Relaxed structures: PbSnOF2

Films of PbSnOF2 with (100) faces were cut to different thicknesses. Each has the bulk's composition, and bare surfaces. Indices refer to the conventional cell of the ordered crystal (Pmmn). On the tetragonal axes of the simpler crystal in which Sn and Pb aren't told apart, (100) is of the type {100}. The in-plane lattice was held at the bulk's, and all atoms relaxed.

The (100) surface of PbSnOF2 (Pmmn), 8.0 Å film, relaxed in PBEsol (VASP):
20
Lattice="7.9714 0 0 0 5.5839 0 0 0 20.4868" pbc="T T F"
Sn 0 5.1 6.577
F 2.093 4.454 6.899
F 5.878 4.454 6.899
O 0 0.87 8.223
Pb 1.915 2.529 8.217
Pb 6.056 2.529 8.217
O 0 3.71 8.317
F 2.396 4.104 9.97
F 5.576 4.104 9.97
Sn 0 5.317 9.99
Sn 3.986 0.267 10.497
F 1.59 1.48 10.516
F 6.381 1.48 10.516
O 3.986 1.874 12.17
Pb 2.07 3.055 12.27
Pb 5.901 3.055 12.27
O 3.986 4.714 12.264
F 1.893 1.13 13.588
F 6.079 1.13 13.588
Sn 3.986 0.483 13.91

The (100) surface of PbSnOF2 (Pmmn), 11.9 Å film, relaxed in PBEsol (VASP):
30
Lattice="7.9714 0 0 0 5.5839 0 0 0 24.4643" pbc="T T F"
Sn 0 5.093 6.565
F 2.077 4.362 6.809
F 5.895 4.362 6.809
O 0 0.839 8.24
Pb 1.916 2.507 8.196
Pb 6.055 2.507 8.196
O 0 3.688 8.296
F 2.435 4.076 9.908
F 5.536 4.076 9.908
Sn 0 5.28 9.994
Sn 3.986 0.383 10.483
F 1.642 1.313 10.544
F 6.329 1.313 10.544
O 3.986 1.846 12.232
Pb 2.117 3.159 12.232
Pb 5.855 3.159 12.232
O 3.986 4.761 12.232
F 1.642 1.313 13.92
F 6.329 1.313 13.92
Sn 3.986 0.383 13.981
Sn 0 5.28 14.47
F 2.435 4.076 14.556
F 5.536 4.076 14.556
O 0 0.839 16.224
O 0 3.688 16.168
Pb 1.916 2.507 16.268
Pb 6.055 2.507 16.268
F 2.077 4.362 17.655
F 5.895 4.362 17.655
Sn 0 5.093 17.899

The (100) surface of PbSnOF2 (Pmmn), 15.9 Å film, relaxed in PBEsol (VASP):
40
Lattice="7.9714 0 0 0 5.5839 0 0 0 28.4418" pbc="T T F"
Sn 0 5.115 6.556
F 2.071 4.366 6.784
F 5.901 4.366 6.784
O 0 0.856 8.239
Pb 1.914 2.522 8.185
Pb 6.057 2.522 8.185
O 0 3.708 8.285
F 2.419 4.08 9.904
F 5.552 4.08 9.904
Sn 0 5.29 9.988
Sn 3.986 0.42 10.491
F 1.645 1.326 10.544
F 6.327 1.326 10.544
O 3.986 1.869 12.208
Pb 2.118 3.175 12.216
Pb 5.853 3.175 12.216
O 3.986 4.782 12.226
F 1.556 1.338 13.9
F 6.415 1.338 13.9
Sn 3.986 0.359 14
Sn 0 5.225 14.442
F 2.429 4.246 14.542
F 5.542 4.246 14.542
O 0 0.802 16.215
Pb 1.868 2.409 16.226
Pb 6.104 2.409 16.226
O 0 3.715 16.234
F 2.341 4.257 17.898
F 5.631 4.257 17.898
Sn 0 5.164 17.951
Sn 3.986 0.294 18.454
F 1.567 1.504 18.538
F 6.405 1.504 18.538
O 3.986 1.876 20.157
O 3.986 4.728 20.202
Pb 2.071 3.061 20.257
Pb 5.9 3.061 20.257
F 1.915 1.218 21.658
F 6.056 1.218 21.658
Sn 3.986 0.469 21.885
